Relaxed structures: La2AgCu

Films of La2AgCu with (010) faces were cut to different thicknesses. Each has the bulk's composition, and bare surfaces. Indices refer to the conventional cell of the ordered crystal (Pmn21). The in-plane lattice was held at the bulk's, and all atoms relaxed.

The (010) surface of La2AgCu (Pmn21), 7.5 Å film, relaxed in r2SCAN:
8
Lattice="5.7791 0 0 0 4.8013 0 0 0 19.3875" pbc="T T F"
La 4.481 0 6.567
Ag 1.523 0 7.552
Cu 5.703 2.401 7.918
La 2.845 2.401 9.115
La 5.735 0 10.272
Cu 2.814 0 11.47
Ag 4.413 2.401 11.835
La 1.591 2.401 12.82

The (010) surface of La2AgCu (Pmn21), 7.5 Å film, relaxed in PBEsol:
8
Lattice="5.8361 0 0 0 4.6768 0 0 0 19.3875" pbc="T T F"
La 4.511 0 6.679
Ag 1.524 0 7.576
Cu 5.778 2.338 8
La 2.882 2.338 9.14
La 5.8 0 10.248
Cu 2.86 0 11.388
Ag 4.442 2.338 11.812
La 1.593 2.338 12.708

The (010) surface of La2AgCu (Pmn21), 15.0 Å film, relaxed in r2SCAN:
16
Lattice="5.7791 0 0 0 4.8013 0 0 0 26.8686" pbc="T T F"
La 4.564 0 6.432
Ag 1.599 0 7.458
Cu 5.762 2.401 7.816
La 2.935 2.401 8.953
La 5.723 0 10.102
Cu 2.849 0 11.273
Ag 4.264 2.401 11.758
La 1.409 2.401 12.88
La 4.299 0 13.989
Ag 1.374 0 15.111
Cu 5.739 2.401 15.596
La 2.833 2.401 16.767
La 0.045 0 17.915
Cu 2.872 0 19.052
Ag 4.488 2.401 19.411
La 1.675 2.401 20.436

The (010) surface of La2AgCu (Pmn21), 15.0 Å film, relaxed in PBEsol:
16
Lattice="5.8361 0 0 0 4.6768 0 0 0 26.8686" pbc="T T F"
La 4.57 0 6.671
Ag 1.576 0 7.601
Cu 5.824 2.338 8.009
La 2.945 2.338 9.118
La 5.791 0 10.22
Cu 2.901 0 11.314
Ag 4.333 2.338 11.84
La 1.451 2.338 12.876
La 4.369 0 13.993
Ag 1.415 0 15.028
Cu 5.819 2.338 15.554
La 2.873 2.338 16.649
La 0.027 0 17.751
Cu 2.906 0 18.859
Ag 4.494 2.338 19.268
La 1.652 2.338 20.198

The (010) surface of La2AgCu (Pmn21), 22.4 Å film, relaxed in r2SCAN:
24
Lattice="5.7791 0 0 0 4.8013 0 0 0 34.3498" pbc="T T F"
La 4.562 0 6.324
Ag 1.596 0 7.349
Cu 5.756 2.401 7.711
La 2.927 2.401 8.843
La 5.709 0 9.985
Cu 2.838 0 11.163
Ag 4.244 2.401 11.651
La 1.394 2.401 12.771
La 4.321 0 13.868
Ag 1.434 0 14.98
Cu 0.088 2.401 15.534
La 3.009 2.401 16.608
La 0.12 0 17.742
Cu 2.977 0 18.816
Ag 4.324 2.401 19.37
La 1.431 2.401 20.482
La 4.284 0 21.578
Ag 1.355 0 22.699
Cu 5.727 2.401 23.187
La 2.819 2.401 24.365
La 0.037 0 25.507
Cu 2.867 0 26.639
Ag 4.486 2.401 27.001
La 1.673 2.401 28.026

The (010) surface of La2AgCu (Pmn21), 22.4 Å film, relaxed in PBEsol:
24
Lattice="5.8361 0 0 0 4.6768 0 0 0 34.3498" pbc="T T F"
La 4.561 0 6.685
Ag 1.567 0 7.614
Cu 5.814 2.338 8.024
La 2.933 2.338 9.131
La 5.772 0 10.225
Cu 2.883 0 11.331
Ag 4.314 2.338 11.856
La 1.437 2.338 12.886
La 4.402 0 13.997
Ag 1.474 0 15.031
Cu 0.082 2.338 15.595
La 3.011 2.338 16.627
La 0.093 0 17.723
Cu 3 0 18.755
Ag 4.393 2.338 19.319
La 1.484 2.338 20.353
La 4.355 0 21.464
Ag 1.396 0 22.494
Cu 5.801 2.338 23.019
La 2.854 2.338 24.125
La 0.015 0 25.219
Cu 2.895 0 26.326
Ag 4.485 2.338 26.735
La 1.643 2.338 27.665
